Orthorhombic AgCrSiO4 from first principles

The starting structure is that of LiCrSiO4 (Pnma), with Li replaced by Ag.

Method
VASP relaxed the atoms and the lattice in PBE+U, with PBE PAW potentials (O, Si, Cr_pv, Ag), a 520 eV cutoff, Gaussian smearing of 0.05 eV, U = 3.7 eV on Cr d and 2×4×5 k-points along the computed cell's own vectors. r2SCAN was run once at that geometry, with no U, from the same starting spins. Its potential for Cr has the 3p shell in the core. The spins are collinear and spin–orbit coupling is left out, so no moment has an orbital part. An atom's moment is the part within a sphere round it, so the atoms' moments needn't add up to the cell's. In a test, such moments on V to Ni lay typically 0.2 to 0.4 μB from measured ordered moments. In a test, a search of spin orders like the one below ended with antiparallel spins for three in four known antiferromagnets, and with parallel ones for seven in eight ferromagnets.

Computing times, on virtual CPUs of a shared server
Method | k-points | Work | Runs | Total CPU time
PBE+U (VASP) | 2×4×5 | 1 cell of 28 atoms, relaxed | 4 | 2 h
r2SCAN (VASP) | 2×4×5 | 1 cell of 28 atoms, fixed geometry | 1 | 71 min
A total includes any relaxation, mostly from another method's geometry, and further runs for band edges, spin states, other properties or references, whose cells and meshes can differ.

A machine-learned potential finds that the relaxed structure, once disturbed, distorts and gains about 12 meV per atom or more. The PBE+U formation energy is against the pure elements, each relaxed by the same method but with no U on Cr. It includes the fitted corrections of Wang et al. (2021) that the Materials Project uses: −0.687 eV for each O and −1.999 eV for each Cr. In a test on known compounds, such values lay typically 0.05 eV per atom from measured enthalpies, and over 0.18 in one case of ten. It doesn't show whether the crystal is stable against other compounds.

Structure
The crystal is orthorhombic (Pnma). Its 28-atom cell in JSON:
{"lattice_angstrom": [[10.7124, 0.0, 0.0], [0.0, 5.9587, 0.0], [0.0, 0.0, 5.121]], "species": ["O", "O", "O", "O", "O", "O", "O", "O", "O", "O", "O", "O", "O", "O", "O", "O", "Si", "Si", "Si", "Si", "Cr", "Cr", "Cr", "Cr", "Ag", "Ag", "Ag", "Ag"], "fractional": [[0.0422, 0.25, 0.1149], [0.5422, 0.25, 0.3851], [0.4578, 0.75, 0.6149], [0.9578, 0.75, 0.8851], [0.6281, 0.75, 0.2319], [0.1281, 0.75, 0.2681], [0.8719, 0.25, 0.7319], [0.3719, 0.25, 0.7681], [0.8153, 0.0418, 0.2011], [0.8153, 0.4582, 0.2011], [0.3153, 0.4582, 0.2989], [0.3153, 0.0418, 0.2989], [0.6847, 0.5418, 0.7011], [0.6847, 0.9582, 0.7011], [0.1847, 0.9582, 0.7989], [0.1847, 0.5418, 0.7989], [0.8923, 0.25, 0.0481], [0.3923, 0.25, 0.4519], [0.6077, 0.75, 0.5481], [0.1077, 0.75, 0.9519], [0.2776, 0.75, 0.4955], [0.2224, 0.25, 0.9955], [0.7776, 0.75, 0.0045], [0.7224, 0.25, 0.5045], [0.5, 0.0, 0.0], [0.0, 0.0, 0.5], [0.0, 0.5, 0.5], [0.5, 0.5, 0.0]]}

Spin moments in μB, in the same order of atoms:
PBE+U: 0.00 0.00 0.00 0.00 −0.01 −0.01 −0.01 −0.01 −0.03 −0.03 −0.03 −0.03 −0.03 −0.03 −0.03 −0.03 0.00 0.00 0.00 0.00 2.95 2.95 2.95 2.95 0.01 0.01 0.01 0.01
r2SCAN: 0.02 0.02 0.02 0.02 0.01 0.01 0.01 0.01 −0.02 −0.02 −0.02 −0.02 −0.02 −0.02 −0.02 −0.02 0.00 0.00 0.00 0.00 2.89 2.89 2.89 2.89 0.01 0.01 0.01 0.01

Results
Property | Method and value
Net spin moment of the 28-atom cell | PBE+U gives 12.00 μB, r2SCAN gives 12.00 μB
Formation energy | PBE+U gives −2.162 eV/atom
Volume | PBE+U gives 11.67 Å³ per atom

In PBE+U the state given has parallel spins, and a gap at the computed k-points. Its spins started with sizes of 4 μB on Cr. The crystal was first relaxed from a start with parallel spins, and two other patterns of signs were then tried at that geometry. The first state is the one given. The nearest other had antiparallel spins that cancel, and lay 2 meV per atom of Cr above it. So small a difference leaves the true order open. The relaxation kept the symmetry of the atoms and their starting spins. Any distortions of under 0.02 Å were then averaged out.